Relaxed structures: AgSbS2

The crystal structure of AgSbS2 was changed from C2/c to Cc, I41/amd, R-3m or C2. The composition was held, and the atoms and the lattice relaxed within each structure's symmetry.

AgSbS2 (C2/c), started as C2/c, relaxed in LDA (CP2K):
{"group": "C2/c", "cell": {"a": 12.568, "b": 4.259, "c": 13.063, "beta": 99.59}, "sites": [["Ag", "4a", 0, 0, 0], ["Ag", "4e", 0, 0.4942, 0.75], ["S", "8f", 0.1089, 0.3432, 0.9195], ["S", "8f", 0.1377, 0.1251, 0.1946], ["Sb", "8f", 0.2486, 0.0362, 0.3767]]}

AgSbS2 (I41/amd), unstable to distortion according to a learned potential, relaxed in r2SCAN (VASP):
{"group": "I4_1/amd", "origin": 2, "cell": {"a": 5.464, "c": 11.33}, "sites": [["Ag", "4b", 0, 0.25, 0.375], ["S", "8e", 0, 0.25, 0.1162], ["Sb", "4a", 0, 0.25, 0.875]]}

AgSbS2 (I41/amd), unstable to distortion according to a learned potential, relaxed in PBEsol (VASP):
{"group": "I4_1/amd", "origin": 2, "cell": {"a": 5.415, "c": 11.051}, "sites": [["Ag", "4b", 0, 0.25, 0.375], ["S", "8e", 0, 0.25, 0.1213], ["Sb", "4a", 0, 0.25, 0.875]]}

AgSbS2 (I41/amd), unstable to distortion according to a learned potential, relaxed in LDA (CP2K):
{"group": "I4_1/amd", "origin": 2, "cell": {"a": 5.405, "c": 10.916}, "sites": [["Ag", "4b", 0, 0.25, 0.375], ["S", "8e", 0, 0.25, 0.1244], ["Sb", "4a", 0, 0.25, 0.875]]}

AgSbS2 (R-3m), unstable to distortion according to a learned potential, relaxed in r2SCAN (VASP):
{"group": "R-3m", "cell": {"a": 3.944, "c": 18.893}, "sites": [["Ag", "3a", 0, 0, 0], ["S", "6c", 0, 0, 0.2501], ["Sb", "3b", 0, 0, 0.5]]}

AgSbS2 (R-3m), unstable to distortion according to a learned potential, relaxed in PBEsol (VASP):
{"group": "R-3m", "cell": {"a": 3.919, "c": 18.306}, "sites": [["Ag", "3a", 0, 0, 0], ["S", "6c", 0, 0, 0.2527], ["Sb", "3b", 0, 0, 0.5]]}

AgSbS2 (R-3m), unstable to distortion according to a learned potential, relaxed in LDA (CP2K):
{"group": "R-3m", "cell": {"a": 3.906, "c": 18.125}, "sites": [["Ag", "3a", 0, 0, 0], ["S", "6c", 0, 0, 0.2542], ["Sb", "3b", 0, 0, 0.5]]}
